Relaxed structures: Hf2Sn

In Hf2Sn, every Hf atom was replaced by Sc, Ti, Mn or Zr. Each began in the structure of Hf2Sn, and the atoms and the lattice relaxed within its symmetry.

Hf2Sn (I4/mmm), relaxed in PBEsol (our DFT code):
{"group": "I4/mmm", "cell": {"a": 3.638, "c": 9.592}, "sites": [["Hf", "4e", 0, 0, 0.3357], ["Sn", "2a", 0, 0, 0]]}

Hf2Sn (I4/mmm), relaxed in LDA (GPAW):
{"group": "I4/mmm", "cell": {"a": 3.607, "c": 9.465}, "sites": [["Hf", "4e", 0, 0, 0.3357], ["Sn", "2a", 0, 0, 0]]}

Hf2Sn (I4/mmm), relaxed in HISS (our DFT code):
{"group": "I4/mmm", "cell": {"a": 3.652, "c": 9.732}, "sites": [["Hf", "4e", 0, 0, 0.3364], ["Sn", "2a", 0, 0, 0]]}

Sc2Sn (I4/mmm), unstable to distortion according to a learned potential, relaxed in LDA (GPAW):
{"group": "I4/mmm", "cell": {"a": 3.524, "c": 10.326}, "sites": [["Sc", "4e", 0, 0, 0.3352], ["Sn", "2a", 0, 0, 0]]}

Sc2Sn (I4/mmm), unstable to distortion according to a learned potential, relaxed in r2SCAN (VASP):
{"group": "I4/mmm", "cell": {"a": 3.602, "c": 10.694}, "sites": [["Sc", "4e", 0, 0, 0.3359], ["Sn", "2a", 0, 0, 0]]}

Sc2Sn (I4/mmm), unstable to distortion according to a learned potential, relaxed in HSE06 (our DFT code):
{"group": "I4/mmm", "cell": {"a": 3.528, "c": 11.179}, "sites": [["Sc", "4e", 0, 0, 0.3345], ["Sn", "2a", 0, 0, 0]]}

Sc2Sn (I4/mmm), unstable to distortion according to a learned potential, relaxed in HISS (our DFT code):
{"group": "I4/mmm", "cell": {"a": 3.542, "c": 11.07}, "sites": [["Sc", "4e", 0, 0, 0.3345], ["Sn", "2a", 0, 0, 0]]}

Ti2Sn (I4/mmm), relaxed in PBEsol (our DFT code):
{"group": "I4/mmm", "cell": {"a": 3.443, "c": 8.991}, "sites": [["Sn", "2a", 0, 0, 0], ["Ti", "4e", 0, 0, 0.3294]]}

Ti2Sn (I4/mmm), relaxed in HISS (our DFT code):
{"group": "I4/mmm", "cell": {"a": 3.438, "c": 9.025}, "sites": [["Sn", "2a", 0, 0, 0], ["Ti", "4e", 0, 0, 0.33]]}

Mn2Sn (I4/mmm), spin-polarized, unstable to distortion according to a learned potential, relaxed in r2SCAN (VASP) (doubtful):
{"group": "I4/mmm", "cell": {"a": 3.319, "c": 9.292}, "sites": [["Mn", "4e", 0, 0, 0.3253], ["Sn", "2a", 0, 0, 0]]}

Mn2Sn (I4/mmm), spin-polarized, unstable to distortion according to a learned potential, relaxed in HSE06 (our DFT code) (doubtful):
{"group": "I4/mmm", "cell": {"a": 3.347, "c": 9.756}, "sites": [["Mn", "4e", 0, 0, 0.3245], ["Sn", "2a", 0, 0, 0]]}

Mn2Sn (I4/mmm), spin-polarized, unstable to distortion according to a learned potential, relaxed in HISS (our DFT code) (doubtful):
{"group": "I4/mmm", "cell": {"a": 3.476, "c": 9.528}, "sites": [["Mn", "4e", 0, 0, 0.3273], ["Sn", "2a", 0, 0, 0]]}

Zr2Sn (I4/mmm), relaxed in PBEsol (our DFT code):
{"group": "I4/mmm", "cell": {"a": 3.707, "c": 9.5}, "sites": [["Sn", "2a", 0, 0, 0], ["Zr", "4e", 0, 0, 0.3378]]}

Zr2Sn (I4/mmm), relaxed in HISS (our DFT code):
{"group": "I4/mmm", "cell": {"a": 3.7, "c": 9.737}, "sites": [["Sn", "2a", 0, 0, 0], ["Zr", "4e", 0, 0, 0.3377]]}

Ti2Sn (I4/mmm), held on the lattice of Hf2Sn, relaxed in PBEsol (our DFT code):
{"group": "I4/mmm", "cell": {"a": 3.638, "c": 9.592}, "sites": [["Sn", "2a", 0, 0, 0], ["Ti", "4e", 0, 0, 0.3285]]}

Ti2Sn (I4/mmm), held on the lattice of Hf2Sn, relaxed in LDA (GPAW):
{"group": "I4/mmm", "cell": {"a": 3.607, "c": 9.465}, "sites": [["Sn", "2a", 0, 0, 0], ["Ti", "4e", 0, 0, 0.328]]}

Ti2Sn (I4/mmm), held on the lattice of Hf2Sn, relaxed in r2SCAN (VASP):
{"group": "I4/mmm", "cell": {"a": 3.658, "c": 9.676}, "sites": [["Sn", "2a", 0, 0, 0], ["Ti", "4e", 0, 0, 0.3293]]}

Ti2Sn (I4/mmm), held on the lattice of Hf2Sn, relaxed in HSE06 (our DFT code):
{"group": "I4/mmm", "cell": {"a": 3.664, "c": 9.731}, "sites": [["Sn", "2a", 0, 0, 0], ["Ti", "4e", 0, 0, 0.3286]]}

Ti2Sn (I4/mmm), held on the lattice of Hf2Sn, relaxed in HISS (our DFT code):
{"group": "I4/mmm", "cell": {"a": 3.652, "c": 9.734}, "sites": [["Sn", "2a", 0, 0, 0], ["Ti", "4e", 0, 0, 0.329]]}
